Relaxed structures: InAlP2

In InAlP2, every In atom was replaced by Ga or Sb. Each began in the structure of InAlP2, and the atoms and the lattice relaxed within its symmetry.

SbAlP2 (R3m), unstable to distortion according to a learned potential, relaxed in PBE (ABINIT):
{"group": "R3m", "cell": {"a": 3.881, "c": 24.665}, "sites": [["Al", "3a", 0, 0, 0.5041], ["P", "3a", 0, 0, 0.1465], ["P", "3a", 0, 0, 0.6051], ["Sb", "3a", 0, 0, 0.9943]]}

GaAlP2 (R3m), held on the lattice of InAlP2, relaxed in PBE (ABINIT):
{"group": "R3m", "cell": {"a": 4.05, "c": 19.864}, "sites": [["Al", "3a", 0, 0, 0.5002], ["Ga", "3a", 0, 0, 0.9999], ["P", "3a", 0, 0, 0.3755], ["P", "3a", 0, 0, 0.8744]]}
